Computed properties of CsRbHg2SbP (P-3m1)

This crystal was built from CsRbZn2P2 (P-3m1) by making a 2 + 2 superlattice of P and Sb (0001) planes, then replacing Zn by Hg.

How was it computed?
VASP relaxed the cell in PBEsol, with PBE PAW potentials (P, Rb_sv, Sb, Cs_sv, Hg), a 500 eV cutoff, Gaussian smearing of 0.1 eV. A copy was also relaxed with the machine-learned potential PET-OMat-S and r2SCAN (VASP).

Computing times, on virtual CPUs of a shared Intel Xeon server
Method | k-points | One run
PBEsol (VASP) | 8×8×1 | 4.2 min on 1 CPU
r2SCAN (VASP) | 8×8×1 | 3.4 min on 8 CPUs
PET-OMat-S | n/a | under 1 s on 1 CPU
One run is the wall time to compute the 12-atom cell from scratch, at fixed geometry with those k-points, plus any analysis of its bands, orbitals and charges, which differs between methods.

The formation energy's elemental references include orthorhombic P.

Where are the atoms?
The crystal is trigonal (P-3m1). Its primitive cell in extended XYZ format, in Å:
12
Lattice="4.6445 0 0 -2.3223 4.0223 0 0 0 22.053" pbc="T T T"
Sb 0 2.682 8.133
Sb 2.322 1.341 13.92
P 0 2.682 19.32
P 2.322 1.341 2.733
Hg 0 2.682 2.741
Hg 0 2.682 14.153
Hg 2.322 1.341 7.9
Hg 2.322 1.341 19.312
Rb 0 0 5.237
Rb 0 0 16.817
Cs 0 0 0
Cs 0 0 11.027

What does the calculation predict?
Formation energy (eV/atom): PBEsol gives −0.304, PET-OMat-S gives −0.276, r2SCAN gives −0.381
Volume per atom (Å³): PBEsol gives 34.33, PET-OMat-S gives 36.89, r2SCAN gives 35.46
Bulk modulus (GPa): PBEsol gives 26, PET-OMat-S gives 22
Shear modulus (GPa): PBEsol gives 16, PET-OMat-S gives 13
Debye temperature from elasticity (K): PBEsol gives 161, PET-OMat-S gives 150
Highest TO phonon at Γ (cm⁻¹): PET-OMat-S gives 149

It has no band gap in PBEsol.

What is known of its stability?
At 0 K, local-orbital AM05 in the program SIESTA finds no imaginary vibration at the zone centre.